Trigonal Ga7As2Sb5 from first principles

This crystal was derived from In7As2Sb5 (R3m; itself made from InSb by substitution) by replacing In by Ga.

Method
Structure relaxed by PBE in the program VASP. Relaxed separately: the machine-learned potential PET-MAD-S 1.6.

Computing times, on virtual CPUs of a shared server
Method | k-points | One run
PBE (VASP) | 7×7×7 | 3.6 min on 6 CPUs
PET-MAD-S 1.6 | n/a | under 1 s on 1 CPU
One run is the wall time to compute the 14-atom cell from scratch, at fixed geometry with those k-points, plus any analysis of its bands, orbitals and charges, which differs between methods.

Properties
Method | Formation energy (eV/atom) | Volume per atom (Å³) | Bulk modulus (GPa)
PBE | −0.189 | 28.23 | n/a
PET-MAD-S 1.6 | −0.272 | 27.15 | 53

It has no band gap in PBE. mBJ in the program VASP has no result, as it failed a test of convergence.

Stability
At 0 K, PET-MAD-S 1.6 finds no imaginary vibration in a supercell of 56 atoms.

Structure
The crystal is trigonal (R3m). Its primitive cell in POSCAR format:
Ga7As2Sb5
1.0
4.3086 0 0
-2.1543 -3.7314 0
0 2.4876 -24.5807
As Ga Sb
2 7 5
Direct
0.4639 0.9278 0.3917
0.3218 0.6437 0.9655
0.9984 0.9968 0.9953
0.7144 0.4287 0.1431
0.4301 0.8602 0.2903
0.1405 0.2809 0.4214
0.8564 0.7129 0.5693
0.5723 0.1445 0.7168
0.2881 0.5761 0.8642
0.035 0.07 0.105
0.7507 0.5014 0.2521
0.1771 0.3542 0.5313
0.8928 0.7856 0.6785
0.6086 0.2172 0.8257